Monoclinic CsK2Au3C6 from first principles

CsK2Au3C6 was modelled from CsAuC2 (P4/mmm) by replacing 66.7% of the Cs by K in an ordered pattern.

How was it computed?
VASP relaxed the cell in r2SCAN, with PBE PAW potentials (C, K_sv, Cs_sv, Au), a 520 eV cutoff, Gaussian smearing of 0.02 eV. A copy was also relaxed with the hybrid HSE06 (VASP) and PBEsol (VASP).

Computing times, on virtual CPUs of a shared Intel Xeon server
Method | k-points | One run
r2SCAN (VASP) | 5×5×3 | not given
r2SCAN (GPAW) | 5×5×3 | 8.4 min on 6 CPUs
PBEsol (VASP) | 5×5×3 | not given
r2SCAN+rVV10 (VASP) | 5×5×3 | not given
HSE06 (VASP) | 3×3×2 | not given
revPBE0 (VASP) | 3×3×2 | not given
One run is the wall time to compute the 12-atom cell from scratch, at fixed geometry with those k-points, plus any analysis of its bands, orbitals and charges, which differs between methods. Semilocal runs correct the energies, forces and stresses of HSE06 (VASP) for a coarse k-mesh, and a single run's time leaves them out.

The formation energy's elemental references include diamond-cubic C. The HSE06 k-mesh is coarse, which can put its gap about 0.05 eV off.

Where are the atoms?
data_CsK2Au3C6
_symmetry_space_group_name_H-M 'C2/m'
_symmetry_Int_Tables_number 12
_cell_length_a 11.987
_cell_length_b 6.368
_cell_length_c 8.233
_cell_angle_alpha 90
_cell_angle_beta 98.91
_cell_angle_gamma 90
loop_
_atom_site_label
_atom_site_fract_x
_atom_site_fract_y
_atom_site_fract_z
C1 0.5378 0 0.4563
C2 0.7829 0 0.1859
C3 0.8649 0 0.1104
K1 0.3367 0 0.1677
Cs1 0 0 0.5
Au1 0.6587 0 0.3181
Au2 0 0 0

What does the calculation predict?
Property | r2SCAN | HSE06 | PBEsol
Band gap (eV) | 2.16 | 3.05 | 1.85
Formation energy (eV/atom) | 0.075 | 0.159 | 0.258
Volume per atom (Å³) | 25.87 | 26.68 | 25.39
Harmonic-mean electron mass (m_e) | 0.391 | n/a | 0.377
Harmonic-mean hole mass (m_e) | 0.71 | n/a | 0.70

In r2SCAN the gap is indirect; the valence edge is mainly C p and Au d; the conduction edge is mainly Au p and C p. The machine-learned potential MACE-MPA-0 has no result, as it relaxes the crystal to another structure.

What is known of its stability?
In r2SCAN it is unstable against its elements.